Relaxed structures: ZnTe

A uniaxial stress strained ZnTe along [0001]. Positive strain is tensile. The atoms and the rest of the lattice relaxed, so that the only stress is the imposed one.

ZnTe (P63mc), +1.5% uniaxial strain along [0001], relaxed in r2SCAN (VASP):
{"group": "P6_3mc", "cell": {"a": 4.3, "c": 7.202}, "sites": [["Te", "2b", "1/3", "2/3", 0.3779], ["Zn", "2b", "1/3", "2/3", 0.0071]]}

ZnTe (P63mc), +1.5% uniaxial strain along [0001], relaxed in PBEsol (Quantum ESPRESSO):
{"group": "P6_3mc", "cell": {"a": 4.266, "c": 7.15}, "sites": [["Te", "2b", "1/3", "2/3", 0.3778], ["Zn", "2b", "1/3", "2/3", 0.0072]]}

ZnTe (P63mc), +1.5% uniaxial strain along [0001], relaxed in LDA (GPAW):
{"group": "P6_3mc", "cell": {"a": 4.198, "c": 7.041}, "sites": [["Te", "2b", "1/3", "2/3", 0.3777], ["Zn", "2b", "1/3", "2/3", 0.0073]]}

ZnTe (P63mc), +1.5% uniaxial strain along [0001], relaxed in r2SCAN+D3(BJ) (GPAW):
{"group": "P6_3mc", "cell": {"a": 4.255, "c": 7.139}, "sites": [["Te", "2b", "1/3", "2/3", 0.3778], ["Zn", "2b", "1/3", "2/3", 0.0072]]}

ZnTe (P63mc), +3% uniaxial strain along [0001], relaxed in r2SCAN (VASP):
{"group": "P6_3mc", "cell": {"a": 4.288, "c": 7.308}, "sites": [["Te", "2b", "1/3", "2/3", 0.3771], ["Zn", "2b", "1/3", "2/3", 0.0079]]}

ZnTe (P63mc), +3% uniaxial strain along [0001], relaxed in PBEsol (Quantum ESPRESSO):
{"group": "P6_3mc", "cell": {"a": 4.252, "c": 7.256}, "sites": [["Te", "2b", "1/3", "2/3", 0.3766], ["Zn", "2b", "1/3", "2/3", 0.0084]]}

ZnTe (P63mc), +3% uniaxial strain along [0001], relaxed in LDA (GPAW):
{"group": "P6_3mc", "cell": {"a": 4.185, "c": 7.145}, "sites": [["Te", "2b", "1/3", "2/3", 0.3765], ["Zn", "2b", "1/3", "2/3", 0.0085]]}

ZnTe (P63mc), +3% uniaxial strain along [0001], relaxed in r2SCAN+D3(BJ) (GPAW):
{"group": "P6_3mc", "cell": {"a": 4.244, "c": 7.244}, "sites": [["Te", "2b", "1/3", "2/3", 0.3766], ["Zn", "2b", "1/3", "2/3", 0.0084]]}

ZnTe (P63mc), +4.5% uniaxial strain along [0001], relaxed in r2SCAN (VASP):
{"group": "P6_3mc", "cell": {"a": 4.277, "c": 7.414}, "sites": [["Te", "2b", "1/3", "2/3", 0.3762], ["Zn", "2b", "1/3", "2/3", 0.0088]]}

ZnTe (P63mc), +4.5% uniaxial strain along [0001], relaxed in PBEsol (Quantum ESPRESSO):
{"group": "P6_3mc", "cell": {"a": 4.24, "c": 7.362}, "sites": [["Te", "2b", "1/3", "2/3", 0.3756], ["Zn", "2b", "1/3", "2/3", 0.0094]]}

ZnTe (P63mc), +4.5% uniaxial strain along [0001], relaxed in LDA (GPAW):
{"group": "P6_3mc", "cell": {"a": 4.174, "c": 7.249}, "sites": [["Te", "2b", "1/3", "2/3", 0.3755], ["Zn", "2b", "1/3", "2/3", 0.0095]]}

ZnTe (P63mc), +4.5% uniaxial strain along [0001], relaxed in r2SCAN+D3(BJ) (GPAW):
{"group": "P6_3mc", "cell": {"a": 4.233, "c": 7.35}, "sites": [["Te", "2b", "1/3", "2/3", 0.3757], ["Zn", "2b", "1/3", "2/3", 0.0093]]}

ZnTe (P63mc), +4.5% uniaxial strain along [0001], other dimensions held, relaxed in r2SCAN (VASP):
{"group": "P6_3mc", "cell": {"a": 4.313, "c": 7.414}, "sites": [["Te", "2b", "1/3", "2/3", 0.3771], ["Zn", "2b", "1/3", "2/3", 0.0079]]}

ZnTe (P63mc), +4.5% uniaxial strain along [0001], other dimensions held, relaxed in PBEsol (Quantum ESPRESSO):
{"group": "P6_3mc", "cell": {"a": 4.28, "c": 7.362}, "sites": [["Te", "2b", "1/3", "2/3", 0.3765], ["Zn", "2b", "1/3", "2/3", 0.0085]]}

ZnTe (P63mc), +4.5% uniaxial strain along [0001], other dimensions held, relaxed in LDA (GPAW):
{"group": "P6_3mc", "cell": {"a": 4.212, "c": 7.249}, "sites": [["Te", "2b", "1/3", "2/3", 0.3764], ["Zn", "2b", "1/3", "2/3", 0.0086]]}

ZnTe (P63mc), +4.5% uniaxial strain along [0001], other dimensions held, relaxed in r2SCAN+D3(BJ) (GPAW):
{"group": "P6_3mc", "cell": {"a": 4.268, "c": 7.35}, "sites": [["Te", "2b", "1/3", "2/3", 0.3765], ["Zn", "2b", "1/3", "2/3", 0.0085]]}
